Relaxed structures: C4H4As8

Hydrostatic pressure was applied to C4H4As8. The atoms and the lattice relaxed at each pressure.

C4H4As8 (P21/c), relaxed in r2SCAN:
{"group": "P2_1/c", "cell": {"a": 9.791, "b": 6.395, "c": 12.734, "beta": 129.95}, "sites": [["As", "4e", 0.1063, 0.0055, 0.1656], ["As", "4e", 0.2214, 0.5126, 0.5399], ["As", "4e", 0.2642, 0.1338, 0.539], ["As", "4e", 0.4131, 0.145, 0.4386], ["C", "4e", 0.0221, 0.0771, 0.3735], ["C", "4e", 0.1166, 0.7079, 0.1965], ["H", "4e", 0.0007, 0.087, 0.6568], ["H", "4e", 0.2486, 0.6498, 0.2815]]}

C4H4As8 (P21/c), relaxed in PBEsol:
{"group": "P2_1/c", "cell": {"a": 9.521, "b": 6.168, "c": 12.384, "beta": 128.38}, "sites": [["As", "4e", 0.1095, 0.5095, 0.4396], ["As", "4e", 0.226, 0.0213, 0.182], ["As", "4e", 0.2693, 0.628, 0.2265], ["As", "4e", 0.4104, 0.652, 0.4745], ["C", "4e", 0.0253, 0.5691, 0.1564], ["C", "4e", 0.117, 0.2018, 0.4135], ["H", "4e", 0.0034, 0.1031, 0.6665], ["H", "4e", 0.2512, 0.1394, 0.4583]]}

C4H4As8 (P21/c), at 4 GPa, relaxed in r2SCAN:
{"group": "P2_1/c", "cell": {"a": 8.612, "b": 5.914, "c": 11.702, "beta": 124.1}, "sites": [["As", "4e", 0.1163, 0.5066, 0.4376], ["As", "4e", 0.2567, 0.0234, 0.1827], ["As", "4e", 0.289, 0.6138, 0.2155], ["As", "4e", 0.4045, 0.6639, 0.4602], ["C", "4e", 0.0312, 0.5547, 0.1542], ["C", "4e", 0.1193, 0.1877, 0.4072], ["H", "4e", 0.0104, 0.1231, 0.6656], ["H", "4e", 0.2557, 0.1169, 0.4428]]}

C4H4As8 (P21/c), at 4 GPa, relaxed in PBEsol (doubtful: it relaxed to a cell whose proportions differ from the given one's by over 8%):
{"group": "P2_1/c", "cell": {"a": 8.409, "b": 5.767, "c": 11.514, "beta": 123.09}, "sites": [["As", "4e", 0.1129, 0.5076, 0.4337], ["As", "4e", 0.265, 0.0233, 0.1821], ["As", "4e", 0.2946, 0.5985, 0.211], ["As", "4e", 0.4059, 0.6694, 0.4553], ["C", "4e", 0.0343, 0.5442, 0.1577], ["C", "4e", 0.1188, 0.1809, 0.4035], ["H", "4e", 0.0135, 0.1395, 0.6724], ["H", "4e", 0.2583, 0.1099, 0.4351]]}

C4H4As8 (P21/c), at 8 GPa, relaxed in r2SCAN:
{"group": "P2_1/c", "cell": {"a": 8.335, "b": 5.723, "c": 11.38, "beta": 123.07}, "sites": [["As", "4e", 0.1194, 0.5052, 0.4376], ["As", "4e", 0.2654, 0.0259, 0.1847], ["As", "4e", 0.2943, 0.6031, 0.211], ["As", "4e", 0.4064, 0.6703, 0.4564], ["C", "4e", 0.0326, 0.5434, 0.1553], ["C", "4e", 0.1222, 0.1781, 0.4056], ["H", "4e", 0.0133, 0.1394, 0.6696], ["H", "4e", 0.2602, 0.104, 0.4379]]}

C4H4As8 (P21/c), at 8 GPa, relaxed in PBEsol (doubtful: it relaxed to a cell whose proportions differ from the given one's by over 8%):
{"group": "P2_1/c", "cell": {"a": 8.168, "b": 5.591, "c": 11.199, "beta": 122.26}, "sites": [["As", "4e", 0.1158, 0.5046, 0.4337], ["As", "4e", 0.271, 0.0223, 0.1849], ["As", "4e", 0.2968, 0.5825, 0.2046], ["As", "4e", 0.4086, 0.6746, 0.4505], ["C", "4e", 0.0338, 0.5308, 0.1586], ["C", "4e", 0.1232, 0.1698, 0.4035], ["H", "4e", 0.0142, 0.1565, 0.6782], ["H", "4e", 0.2642, 0.0972, 0.4307]]}

C4H4As8 (P21/c), at 12 GPa, relaxed in r2SCAN:
{"group": "P2_1/c", "cell": {"a": 8.155, "b": 5.594, "c": 11.139, "beta": 122.48}, "sites": [["As", "4e", 0.1201, 0.5045, 0.4367], ["As", "4e", 0.2698, 0.0263, 0.1862], ["As", "4e", 0.2973, 0.5936, 0.2073], ["As", "4e", 0.4086, 0.6742, 0.4539], ["C", "4e", 0.0332, 0.5351, 0.1561], ["C", "4e", 0.1242, 0.1716, 0.4048], ["H", "4e", 0.0145, 0.1508, 0.6726], ["H", "4e", 0.2636, 0.0963, 0.4349]]}

C4H4As8 (P21/c), at 12 GPa, relaxed in PBEsol (doubtful: it relaxed to a cell whose proportions differ from the given one's by over 8%):
{"group": "P2_1/c", "cell": {"a": 8.0, "b": 5.458, "c": 10.986, "beta": 121.7}, "sites": [["As", "4e", 0.1177, 0.5033, 0.434], ["As", "4e", 0.2744, 0.0193, 0.1869], ["As", "4e", 0.2967, 0.5664, 0.1994], ["As", "4e", 0.4111, 0.6775, 0.446], ["C", "4e", 0.0323, 0.5203, 0.1598], ["C", "4e", 0.1272, 0.1617, 0.4047], ["H", "4e", 0.0131, 0.168, 0.6851], ["H", "4e", 0.2693, 0.0894, 0.4279]]}

C4H4As8 (P21/c), at 16 GPa, relaxed in r2SCAN:
{"group": "P2_1/c", "cell": {"a": 8.012, "b": 5.494, "c": 10.936, "beta": 121.98}, "sites": [["As", "4e", 0.1206, 0.5038, 0.4358], ["As", "4e", 0.2722, 0.0258, 0.1876], ["As", "4e", 0.2993, 0.5853, 0.2041], ["As", "4e", 0.4108, 0.6773, 0.4518], ["C", "4e", 0.0337, 0.5286, 0.1571], ["C", "4e", 0.1259, 0.1665, 0.4048], ["H", "4e", 0.0148, 0.1595, 0.6755], ["H", "4e", 0.2666, 0.0904, 0.4333]]}

C4H4As8 (P21/c), at 16 GPa, relaxed in PBEsol:
{"group": "P2_1/c", "cell": {"a": 7.854, "b": 5.354, "c": 10.799, "beta": 121.1}, "sites": [["As", "4e", 0.1193, 0.5053, 0.4343], ["As", "4e", 0.2761, 0.0183, 0.1888], ["As", "4e", 0.2969, 0.5538, 0.1951], ["As", "4e", 0.4146, 0.6805, 0.4426], ["C", "4e", 0.0313, 0.5141, 0.1609], ["C", "4e", 0.1301, 0.1579, 0.4063], ["H", "4e", 0.0114, 0.1735, 0.6913], ["H", "4e", 0.2731, 0.0868, 0.4259]]}
